Relaxed structures: Ti2N2FBr

Sheets with different numbers of (001) layers were taken from layered Ti2N2FBr, stacked as in the bulk. Indices refer to the conventional cell of the ordered crystal (Pmm2). Each sheet stands free in vacuum, and its atoms and in-plane lattice relaxed.

A sheet of Ti2N2FBr (Pmm2), 1 layer, relaxed in PBE+D3(BJ) (VASP):
6
Lattice="3.1841 0 0 0 3.9331 0 0 0 17.8896" pbc="T T F"
Br 1.592 1.967 6.48
Ti 0 1.967 8.494
N 0 0 8.827
N 1.592 1.967 9.694
Ti 1.592 0 10.071
F 0 0 11.401

A sheet of Ti2N2FBr (Pmm2), 2 layers, relaxed in PBE+D3(BJ) (VASP):
12
Lattice="3.1857 0 0 0 3.9342 0 0 0 24.9758" pbc="T T F"
Br 1.593 1.967 6.458
Ti 0 1.967 8.47
N 0 0 8.798
N 1.593 1.967 9.671
Ti 1.593 0 10.042
F 0 0 11.362
Br 1.593 1.967 13.604
Ti 0 1.967 15.607
N 0 0 15.938
N 1.593 1.967 16.807
Ti 1.593 0 17.182
F 0 0 18.512
